Crystal record: VMoSi4 (P2)

The starting structure is Materials Project mp-1216278.

VASP relaxed the atoms and the lattice in PBE, with PBE PAW potentials (Si, V_pv, Mo_pv), a 520 eV cutoff, Gaussian smearing of 0.1 eV and 7×2×7 k-points along the computed cell's own vectors. The spins are collinear and spin–orbit coupling is left out, so no moment has an orbital part. An atom's moment is the part within a sphere round it, so the atoms' moments needn't add up to the cell's.

Computing times, on virtual CPUs of a shared Intel Xeon server
Method | k-points | Work | Runs | Total CPU time
PBE (VASP) | 7×2×7 | 1 cell of 18 atoms, relaxed | 4 | 3.1 h
A total includes any relaxation, mostly from another method's geometry, and further runs for band edges, spin states, other properties or references, whose cells and meshes can differ.

The PBE formation energy is against the pure elements, each relaxed by the same method, and has no fitted corrections. In a test on known compounds, such values lay typically 0.05 eV per atom from measured enthalpies, and over 0.18 in one case of ten. It doesn't show whether the crystal is stable against other compounds.

The crystal is monoclinic (P2). Its 18-atom cell in extended XYZ format, in Å:
18
Lattice="4.6071 0 -0.0001 0 12.881 0 -2.301 0 3.9976" pbc="T T T"
Si 3.476 1.029 0.648
Si 3.466 7.529 0.653
Si 1.14 3.249 0.646
Si 1.123 9.687 0.63
Si 2.313 5.384 2.714
Si 2.314 11.765 2.701
Si -1.17 1.029 3.35
Si -1.16 7.529 3.345
Si 1.166 3.249 3.352
Si 1.183 9.687 3.368
Si -0.007 5.384 1.284
Si -0.008 11.765 1.296
V -1.151 9.658 1.999
V 2.304 5.386 0
V 2.304 11.79 0
Mo 1.153 1.056 1.999
Mo 1.153 7.535 1.999
Mo -1.151 3.218 1.999

Spin moments in μB, in the same order of atoms:
PBE: 0.00 0.00 0.00 0.00 0.00 0.00 0.00 0.00 0.00 0.00 0.00 0.00 0.00 0.00 0.00 0.00 0.00 0.00

Net spin moment of the 18-atom cell: PBE gives 0.00 μB
Formation energy: PBE gives −0.476 eV/atom
Volume: PBE gives 13.18 Å³ per atom

In PBE the state given has no atom with a moment of 0.1 μB or more, and no gap or one of under 0.1 eV. Its spins started with sizes of 2.5 μB on V. The crystal was first relaxed from a start with parallel spins, and two other patterns of signs were then tried at that geometry. Both ended with much the same moments as the first. An order that wasn't tried may lie lower. The relaxation kept the symmetry of the atoms and their starting spins. Any distortions of under 0.02 Å were then averaged out.